Relaxed structures: HfNb2Mo

In HfNb2Mo, every Hf atom was replaced by Sc or Ta. Each began in the structure of HfNb2Mo, and the atoms and the lattice relaxed within its symmetry.

HfNb2Mo (Immm), relaxed in vdW-DF3-opt1 (Quantum ESPRESSO):
{"group": "Immm", "cell": {"a": 3.263, "b": 4.662, "c": 9.346}, "sites": [["Hf", "2a", 0, 0, 0], ["Mo", "2c", 0, 0, 0.5], ["Nb", "4j", 0, 0.5, 0.2343]]}

HfNb2Mo (Immm), relaxed in r2SCAN+SOC (our DFT code):
{"group": "Immm", "cell": {"a": 3.291, "b": 4.716, "c": 9.392}, "sites": [["Hf", "2a", 0, 0, 0], ["Mo", "2c", 0, 0, 0.5], ["Nb", "4j", 0, 0.5, 0.2324]]}

ScNb2Mo (Immm), relaxed in PBEsol (our DFT code):
{"group": "Immm", "cell": {"a": 3.258, "b": 4.771, "c": 9.167}, "sites": [["Mo", "2c", 0, 0, 0.5], ["Nb", "4j", 0, 0.5, 0.2284], ["Sc", "2a", 0, 0, 0]]}

ScNb2Mo (Immm), relaxed in vdW-DF3-opt1 (Quantum ESPRESSO):
{"group": "Immm", "cell": {"a": 3.264, "b": 4.77, "c": 9.181}, "sites": [["Mo", "2c", 0, 0, 0.5], ["Nb", "4j", 0, 0.5, 0.2286], ["Sc", "2a", 0, 0, 0]]}

ScNb2Mo (Immm), relaxed in r2SCAN+SOC (our DFT code):
{"group": "Immm", "cell": {"a": 3.297, "b": 4.838, "c": 9.25}, "sites": [["Mo", "2c", 0, 0, 0.5], ["Nb", "4j", 0, 0.5, 0.2256], ["Sc", "2a", 0, 0, 0]]}

TaNb2Mo (Immm), relaxed in PBEsol (our DFT code):
{"group": "Immm", "cell": {"a": 3.221, "b": 4.529, "c": 9.269}, "sites": [["Mo", "2c", 0, 0, 0.5], ["Nb", "4j", 0, 0.5, 0.2409], ["Ta", "2a", 0, 0, 0]]}

TaNb2Mo (Immm), relaxed in vdW-DF3-opt1 (Quantum ESPRESSO):
{"group": "Immm", "cell": {"a": 3.228, "b": 4.528, "c": 9.298}, "sites": [["Mo", "2c", 0, 0, 0.5], ["Nb", "4j", 0, 0.5, 0.2411], ["Ta", "2a", 0, 0, 0]]}

TaNb2Mo (Immm), relaxed in r2SCAN+SOC (our DFT code):
{"group": "Immm", "cell": {"a": 3.246, "b": 4.562, "c": 9.357}, "sites": [["Mo", "2c", 0, 0, 0.5], ["Nb", "4j", 0, 0.5, 0.2396], ["Ta", "2a", 0, 0, 0]]}

TaNb2Mo (Immm), held on the lattice of HfNb2Mo, relaxed in r2SCAN (our DFT code):
{"group": "Immm", "cell": {"a": 3.289, "b": 4.721, "c": 9.395}, "sites": [["Mo", "2c", 0, 0, 0.5], ["Nb", "4j", 0, 0.5, 0.2384], ["Ta", "2a", 0, 0, 0]]}

TaNb2Mo (Immm), held on the lattice of HfNb2Mo, relaxed in PBEsol (our DFT code):
{"group": "Immm", "cell": {"a": 3.258, "b": 4.666, "c": 9.321}, "sites": [["Mo", "2c", 0, 0, 0.5], ["Nb", "4j", 0, 0.5, 0.2399], ["Ta", "2a", 0, 0, 0]]}

TaNb2Mo (Immm), held on the lattice of HfNb2Mo, relaxed in vdW-DF3-opt1 (Quantum ESPRESSO):
{"group": "Immm", "cell": {"a": 3.263, "b": 4.662, "c": 9.346}, "sites": [["Mo", "2c", 0, 0, 0.5], ["Nb", "4j", 0, 0.5, 0.2402], ["Ta", "2a", 0, 0, 0]]}

TaNb2Mo (Immm), held on the lattice of HfNb2Mo, relaxed in r2SCAN+SOC (our DFT code):
{"group": "Immm", "cell": {"a": 3.291, "b": 4.716, "c": 9.392}, "sites": [["Mo", "2c", 0, 0, 0.5], ["Nb", "4j", 0, 0.5, 0.2383], ["Ta", "2a", 0, 0, 0]]}
